Relaxed structures: Pd3Ni7

The amount of Fe in Pd3Ni7 was varied, by putting it in place of one Ni atom (site 2 of 4) in cells of 30 and 10 atoms. In each cell the atoms and the lattice relaxed.

Pd3Ni7 (P-6m2), spin-polarized, relaxed in r2SCAN:
{"group": "P-6m2", "cell": {"a": 2.599, "c": 20.756}, "sites": [["Ni", "1a", 0, 0, 0], ["Ni", "2g", 0, 0, 0.1875], ["Ni", "2h", "1/3", "2/3", 0.0929], ["Ni", "2h", "1/3", "2/3", 0.279], ["Pd", "1d", "1/3", "2/3", 0.5], ["Pd", "2g", 0, 0, 0.3832]]}

Fe substituting for Ni (site 2 of 4) in Pd3Ni7 (P-6m2), 4.76% Fe, spin-polarized, relaxed in r2SCAN:
{"group": "P31m", "cell": {"a": 4.498, "c": 20.794}, "sites": [["Fe", "1a", 0, 0, 0.907], ["Ni", "1a", 0, 0, 0.0928], ["Ni", "1a", 0, 0, 0.2794], ["Ni", "1a", 0, 0, 0.7209], ["Ni", "2b", "1/3", "2/3", 0.0934], ["Ni", "2b", "1/3", "2/3", 0.2793], ["Ni", "2b", "1/3", "2/3", 0.7201], ["Ni", "2b", "1/3", "2/3", 0.9067], ["Ni", "3c", 0, 0.6619, 0.0006], ["Ni", "3c", 0, 0.664, 0.8126], ["Ni", "3c", 0, 0.6671, 0.1878], ["Pd", "1a", 0, 0, 0.4997], ["Pd", "2b", "1/3", "2/3", 0.4998], ["Pd", "3c", 0, 0.6666, 0.3833], ["Pd", "3c", 0, 0.6668, 0.6163]]}

Fe substituting for Ni (site 2 of 4) in Pd3Ni7 (P-6m2), 4.76% Fe, spin-polarized, relaxed in PBEsol:
{"group": "P31m", "cell": {"a": 4.466, "c": 20.655}, "sites": [["Fe", "1a", 0, 0, 0.9064], ["Ni", "1a", 0, 0, 0.0937], ["Ni", "1a", 0, 0, 0.2801], ["Ni", "1a", 0, 0, 0.7199], ["Ni", "2b", "1/3", "2/3", 0.0939], ["Ni", "2b", "1/3", "2/3", 0.2801], ["Ni", "2b", "1/3", "2/3", 0.7194], ["Ni", "2b", "1/3", "2/3", 0.9067], ["Ni", "3c", 0, 0.6637, 0.8129], ["Ni", "3c", 0, 0.665, 0], ["Ni", "3c", 0, 0.6672, 0.1873], ["Pd", "1a", 0, 0, 0.4999], ["Pd", "2b", "1/3", "2/3", 0.4999], ["Pd", "3c", 0, 0.6666, 0.384], ["Pd", "3c", 0, 0.6668, 0.6158]]}

Fe substituting for Ni (site 2 of 4) in Pd3Ni7 (P-6m2), 14.3% Fe, spin-polarized, relaxed in r2SCAN:
10
Lattice="2.5956 0 0 -1.2978 2.2478 0 0 0 20.9444" pbc="T T T"
Fe 0 1.499 1.954
Ni 0 0 3.948
Ni 0 1.499 5.899
Pd 0 0 8.067
Pd 0 1.499 10.492
Pd 0 0 12.918
Ni 0 1.499 15.083
Ni 0 0 16.983
Ni 0 1.499 18.952
Ni 0 0 20.897

Fe substituting for Ni (site 2 of 4) in Pd3Ni7 (P-6m2), 14.3% Fe, spin-polarized, relaxed in PBEsol:
10
Lattice="2.5776 0 0 -1.2888 2.2323 0 0 0 20.7434" pbc="T T T"
Fe 0 1.488 1.942
Ni 0 0 3.897
Ni 0 1.488 5.84
Pd 0 0 7.985
Pd 0 1.488 10.381
Pd 0 0 12.776
Ni 0 1.488 14.923
Ni 0 0 16.839
Ni 0 1.488 18.775
Ni 0 0 20.73

Fe substituting for Ni (site 2 of 4) in Pd3Ni7 (P-6m2), 14.3% Fe, spin-polarized, relaxed in HSE06:
10
Lattice="2.6626 0 0 -1.3313 2.3059 0 0 0 21.0032" pbc="T T T"
Ni 0 0 0.033
Fe 0 1.537 1.997
Ni 0 0 3.962
Ni 0 1.537 5.952
Pd 0 0 8.116
Pd 0 1.537 10.496
Pd 0 0 12.874
Ni 0 1.537 15.032
Ni 0 0 17.004
Ni 0 1.537 19.048
